Relaxed structures: Mn2Co4Ga2C

Films of Mn2Co4Ga2C with (101) faces were cut to different thicknesses. Each has the bulk's composition, and bare surfaces. Indices refer to the conventional cell of the ordered crystal (I4/mmm). The in-plane lattice was held at the bulk's, and all atoms relaxed.

Mn2Co4Ga2C (I4/mmm), spin-polarized, relaxed in r2SCAN (doubtful):
{"group": "I4/mmm", "cell": {"a": 5.575, "c": 6.507}, "sites": [["C", "2a", 0, 0, 0], ["Co", "8h", 0.2439, 0.2439, 0], ["Ga", "4d", 0, 0.5, 0.25], ["Mn", "4e", 0, 0, 0.2891]]}

The (101) surface of Mn2Co4Ga2C (I4/mmm), 4.2 Å film, spin-polarized, relaxed in PBEsol:
9
Lattice="5.0915 0 0 -2.358 4.5126 0 0 0 15.3131" pbc="T T F"
Mn 1.182 2.368 6.309
Ga 4.958 0.081 6.365
Co -1.203 2.341 6.823
Co 0.101 4.494 6.823
C 2.358 1.656 7.657
Co 0.827 0.97 8.491
Co 2.256 3.33 8.491
Ga -0.242 3.231 8.948
Mn 3.534 0.944 9.005

The (101) surface of Mn2Co4Ga2C (I4/mmm), 4.2 Å film, spin-polarized, relaxed in r2SCAN (doubtful):
9
Lattice="5.1025 0.168 0 -2.2141 4.6001 0 0 0 15.3131" pbc="T T F"
Mn 1.244 2.506 6.208
Ga 4.964 0.252 6.489
Co 2.428 0.142 6.746
Co 3.887 2.55 6.746
C 2.418 1.794 7.657
Co 0.948 1.038 8.567
Co 2.407 3.447 8.567
Ga -0.129 3.337 8.825
Mn 3.592 1.083 9.105

The (101) surface of Mn2Co4Ga2C (I4/mmm), 8.4 Å film, spin-polarized, relaxed in PBEsol:
18
Lattice="5.0915 0 0 -2.358 4.5126 0 0 0 19.5109" pbc="T T F"
Mn 1.158 2.383 6.365
Ga 4.946 0.088 6.468
Co 2.406 0.002 6.763
Co 3.846 2.379 6.763
C 2.354 1.658 7.617
Co 0.973 0.932 8.692
Co 2.358 3.218 8.692
Mn 3.659 0.868 8.796
Ga -0.16 3.181 8.777
Ga 2.143 1.786 10.733
Mn -1.677 4.1 10.715
Co -0.376 1.749 10.819
Co 1.009 4.035 10.819
C -0.371 3.309 11.894
Co 1.934 0.453 12.748
Co 3.228 2.589 12.748
Ga 4.486 0.367 13.043
Mn 0.824 2.585 13.146

The (101) surface of Mn2Co4Ga2C (I4/mmm), 8.4 Å film, spin-polarized, relaxed in r2SCAN (doubtful):
18
Lattice="5.1025 0.168 0 -2.2141 4.6001 0 0 0 19.5109" pbc="T T F"
Mn 1.394 2.414 6.179
Ga -2.201 4.592 6.493
Co -1.065 2.319 6.651
Co 0.34 4.638 6.651
C 2.567 1.704 7.561
Co 1.222 0.932 8.701
Ga 0.054 3.226 8.707
Co 2.628 3.253 8.701
Mn 3.849 0.927 8.82
Mn -1.699 4.288 10.691
Co -0.477 1.962 10.81
Ga 2.097 1.989 10.804
Co 0.928 4.283 10.81
C -0.416 3.511 11.95
Co 1.811 0.577 12.86
Co 3.216 2.896 12.86
Ga 4.352 0.623 13.018
Mn 0.756 2.801 13.332

The (101) surface of Mn2Co4Ga2C (I4/mmm), 12.6 Å film, spin-polarized, relaxed in PBEsol:
27
Lattice="5.0915 0 0 -2.358 4.5126 0 0 0 23.7087" pbc="T T F"
Mn 1.165 2.379 6.368
Ga 4.962 0.078 6.47
Co 2.419 0.005 6.757
Co 3.849 2.367 6.757
C 2.363 1.653 7.621
Co 0.988 0.928 8.706
Co 2.368 3.207 8.706
Mn 3.671 0.86 8.797
Ga -0.149 3.175 8.757
Mn -1.667 4.094 10.694
Co -0.369 1.755 10.814
Ga 2.174 1.767 10.787
Co 1.007 4.027 10.814
C -0.376 3.312 11.854
Ga 4.525 0.343 12.922
Co 1.975 0.356 12.894
Co 3.333 2.597 12.894
Mn 0.916 2.529 13.015
Mn 3.027 1.251 14.911
Co 0.619 1.183 15.002
Ga -0.602 3.449 14.952
Co 1.972 3.416 15.002
C 4.335 0.458 16.088
Co -0.812 2.106 16.951
Co 0.491 4.257 16.951
Ga 1.736 2.033 17.239
Mn -1.916 4.245 17.341

The (101) surface of Mn2Co4Ga2C (I4/mmm), 12.6 Å film, spin-polarized, relaxed in r2SCAN (doubtful):
27
Lattice="5.1025 0.168 0 -2.2141 4.6001 0 0 0 23.7087" pbc="T T F"
Mn 1.6 2.29 6.159
Ga -1.996 4.468 6.476
Co -0.86 2.192 6.633
Co 0.547 4.516 6.633
C 2.772 1.58 7.537
Co 1.421 0.81 8.675
Ga 0.259 3.102 8.682
Co 2.829 3.134 8.675
Mn 4.046 0.808 8.81
Mn -1.495 4.164 10.638
Co -0.224 1.807 10.809
Ga 2.335 1.844 10.798
Co 1.183 4.13 10.809
C -0.267 3.421 11.854
Co 1.904 0.435 12.9
Ga 4.447 0.565 12.91
Co 3.385 2.879 12.9
Mn 0.961 2.677 13.07
Mn 2.736 1.601 14.899
Co 0.259 1.432 15.034
Ga -0.793 3.739 15.026
Co 1.739 3.876 15.034
C 4.011 0.829 16.171
Co -1.082 2.326 17.076
Co 0.326 4.65 17.076
Ga 1.462 2.373 17.232
Mn -2.134 4.552 17.549

The (101) surface of Mn2Co4Ga2C (I4/mmm), 16.8 Å film, spin-polarized, relaxed in PBEsol:
36
Lattice="5.0915 0 0 -2.358 4.5126 0 0 0 27.9065" pbc="T T F"
Mn 1.177 2.371 6.363
Ga 4.975 0.07 6.468
Co -1.23 2.359 6.757
Co 0.073 4.51 6.757
C 2.374 1.646 7.618
Co 0.999 0.923 8.706
Co 2.378 3.2 8.706
Mn 3.682 0.854 8.796
Ga -0.139 3.169 8.755
Mn -1.659 4.089 10.691
Co -0.361 1.753 10.815
Ga 2.184 1.761 10.789
Co 1.013 4.02 10.815
C -0.369 3.308 11.856
Co 1.985 0.347 12.906
Ga 4.535 0.337 12.906
Co 3.346 2.592 12.906
Mn 0.928 2.522 13.014
Mn 3.036 1.245 14.893
Co 0.619 1.174 15.001
Ga -0.57 3.43 15
Co 1.979 3.42 15.001
C 4.334 0.459 16.051
Co -0.766 2.014 17.092
Ga 1.781 2.006 17.118
Co 0.594 4.259 17.092
Mn -1.826 4.19 17.215
Mn 0.283 2.913 19.11
Co 1.586 0.567 19.201
Ga 4.104 0.598 19.151
Co 2.966 2.844 19.201
C 1.59 2.121 20.288
Co 0.103 1.408 21.15
Co 1.533 3.77 21.15
Ga -1.011 3.696 21.438
Mn 2.788 1.395 21.543

The (101) surface of Mn2Co4Ga2C (I4/mmm), 16.8 Å film, spin-polarized, relaxed in r2SCAN (doubtful):
36
Lattice="5.1025 0.168 0 -2.2141 4.6001 0 0 0 27.9065" pbc="T T F"
Mn 1.803 2.166 6.135
Ga -1.793 4.345 6.454
Co -0.659 2.069 6.61
Co 0.75 4.394 6.61
C 2.974 1.458 7.516
Co 1.626 0.685 8.655
Ga 0.462 2.979 8.66
Co 3.034 3.01 8.655
Mn 4.25 0.684 8.787
Mn -1.291 4.041 10.62
Co -0.02 1.684 10.787
Ga 2.538 1.721 10.775
Co 1.387 4.006 10.787
C -0.061 3.296 11.832
Co 2.106 0.315 12.87
Ga 4.652 0.441 12.89
Co 3.584 2.756 12.87
Mn 1.158 2.557 13.06
Mn 2.939 1.478 14.847
Co 0.513 1.28 15.037
Ga -0.554 3.595 15.017
Co 1.992 3.721 15.037
C 4.158 0.74 16.074
Co -0.985 2.184 17.12
Ga 1.559 2.314 17.132
Co 0.496 4.63 17.12
Mn -1.928 4.427 17.287
Mn -0.153 3.351 19.119
Ga 3.635 1.057 19.247
Co 1.064 1.026 19.252
Co 2.472 3.35 19.252
C 1.124 2.578 20.39
Co -0.346 1.799 21.297
Co 1.134 4.242 21.297
Ga -1.426 4.123 21.453
Mn 2.294 1.869 21.771
